Relaxed structures: Al3BAs4

In Al3BAs4, one As atom in 16 (site 4 of 4) was replaced by C or O. All runs used one cell of 32 atoms, in which the atoms and the lattice relaxed.

C substituting for As (site 4 of 4) in Al3BAs4 (P3m1), 1 in 16, relaxed in PBEsol:
{"group": "P3m1", "cell": {"a": 7.539, "c": 12.712}, "sites": [["Al", "1a", 0, 0, 0.0156], ["Al", "1a", 0, 0, 0.525], ["Al", "1c", "2/3", "1/3", 0.7486], ["Al", "3d", 0.0002, 0.5001, 0.4951], ["Al", "3d", 0.0056, 0.5028, 0.0105], ["Al", "3d", 0.141, 0.2819, 0.738], ["As", "1a", 0, 0, 0.208], ["As", "1c", "2/3", "1/3", 0.4162], ["As", "1c", "2/3", "1/3", 0.9406], ["As", "3d", 0.0023, 0.5012, 0.2063], ["As", "3d", 0.0087, 0.5044, 0.6839], ["As", "3d", 0.161, 0.3221, 0.4238], ["As", "3d", 0.1638, 0.3276, 0.9323], ["B", "1c", "2/3", "1/3", 0.2541], ["B", "3d", 0.1645, 0.3291, 0.2603], ["C", "1a", 0, 0, 0.6813]]}

O substituting for As (site 4 of 4) in Al3BAs4 (P3m1), 1 in 16, relaxed in PBEsol:
{"group": "P3m1", "cell": {"a": 7.574, "c": 12.649}, "sites": [["Al", "1a", 0, 0, 0.0155], ["Al", "1a", 0, 0, 0.5201], ["Al", "1c", "2/3", "1/3", 0.7538], ["Al", "3d", 0.0069, 0.5035, 0.0093], ["Al", "3d", 0.1461, 0.2921, 0.7393], ["Al", "3d", 0.5015, 0.003, 0.4921], ["As", "1a", 0, 0, 0.2088], ["As", "1c", "2/3", "1/3", 0.415], ["As", "1c", "2/3", "1/3", 0.9453], ["As", "3d", 0.0024, 0.5012, 0.6823], ["As", "3d", 0.0029, 0.5015, 0.2067], ["As", "3d", 0.1621, 0.3242, 0.4267], ["As", "3d", 0.1633, 0.3266, 0.9326], ["B", "1c", "2/3", "1/3", 0.2518], ["B", "3d", 0.1641, 0.3281, 0.2605], ["O", "1a", 0, 0, 0.6813]]}
